Relaxed structures: Y2O3

In Y2O3, one Y atom in 16 (site 1 of 2) was replaced by Na or Ta. All runs used one cell of 40 atoms, in which the atoms and the lattice relaxed.

Y2O3 (Ia-3), relaxed in SOGGA (VASP):
{"group": "Ia-3", "cell": {"a": 10.523}, "sites": [["O", "48e", 0.1093, 0.1515, 0.6202], ["Y", "8b", 0.25, 0.25, 0.25], ["Y", "24d", 0, 0.25, 0.4671]]}

Na substituting for Y (site 1 of 2) in Y2O3 (Ia-3), 1 in 16, spin-polarized, relaxed in r2SCAN (our DFT code):
{"group": "R-3", "cell": {"a": 15.014, "c": 9.245}, "sites": [["Na", "3a", 0, 0, 0], ["O", "18f", 0.0012, 0.7286, 0.2638], ["O", "18f", 0.0063, 0.4822, 0.7566], ["O", "18f", 0.0661, 0.1631, 0.3914], ["O", "18f", 0.0772, 0.9083, 0.8812], ["Y", "9e", 0, 0.5, 0], ["Y", "18f", 0.009, 0.7715, 0.0228], ["Y", "18f", 0.073, 0.1777, 0.6456]]}

Na substituting for Y (site 1 of 2) in Y2O3 (Ia-3), 1 in 16, spin-polarized, relaxed in PBEsol (our DFT code):
{"group": "R-3", "cell": {"a": 14.923, "c": 9.187}, "sites": [["Na", "3b", 0, 0, 0.5], ["O", "18f", 0.0014, 0.7287, 0.764], ["O", "18f", 0.0063, 0.4824, 0.2567], ["O", "18f", 0.0663, 0.1631, 0.8915], ["O", "18f", 0.0774, 0.908, 0.3813], ["Y", "9d", 0, 0.5, 0.5], ["Y", "18f", 0.0089, 0.7714, 0.5231], ["Y", "18f", 0.073, 0.1779, 0.1457]]}

Na substituting for Y (site 1 of 2) in Y2O3 (Ia-3), 1 in 16, spin-polarized, relaxed in SOGGA (VASP):
{"group": "R-3", "cell": {"a": 14.893, "c": 9.169}, "sites": [["Na", "3b", 0, 0, 0.5], ["O", "18f", 0.0014, 0.7287, 0.764], ["O", "18f", 0.0063, 0.4824, 0.2567], ["O", "18f", 0.0663, 0.1631, 0.8916], ["O", "18f", 0.0773, 0.908, 0.3812], ["Y", "9d", 0, 0.5, 0.5], ["Y", "18f", 0.0089, 0.7715, 0.5232], ["Y", "18f", 0.073, 0.178, 0.1455]]}

Ta substituting for Y (site 1 of 2) in Y2O3 (Ia-3), 1 in 16, spin-polarized, relaxed in r2SCAN (our DFT code):
{"group": "R-3", "cell": {"a": 14.958, "c": 9.136}, "sites": [["O", "18f", 0.0008, 0.2697, 0.7432], ["O", "18f", 0.0069, 0.4821, 0.7514], ["O", "18f", 0.0666, 0.1638, 0.3933], ["O", "18f", 0.0688, 0.925, 0.8923], ["Ta", "3a", 0, 0, 0], ["Y", "9e", 0, 0.5, 0], ["Y", "18f", 0.0123, 0.7724, 0.0183], ["Y", "18f", 0.0725, 0.1754, 0.6475]]}

Ta substituting for Y (site 1 of 2) in Y2O3 (Ia-3), 1 in 16, spin-polarized, relaxed in SOGGA (VASP) (doubtful):
{"group": "R-3", "cell": {"a": 14.842, "c": 9.057}, "sites": [["O", "18f", 0.0007, 0.2691, 0.744], ["O", "18f", 0.0065, 0.4822, 0.7513], ["O", "18f", 0.0671, 0.1641, 0.3937], ["O", "18f", 0.0683, 0.9252, 0.8936], ["Ta", "3a", 0, 0, 0], ["Y", "9e", 0, 0.5, 0], ["Y", "18f", 0.0123, 0.7719, 0.0178], ["Y", "18f", 0.0724, 0.175, 0.6475]]}
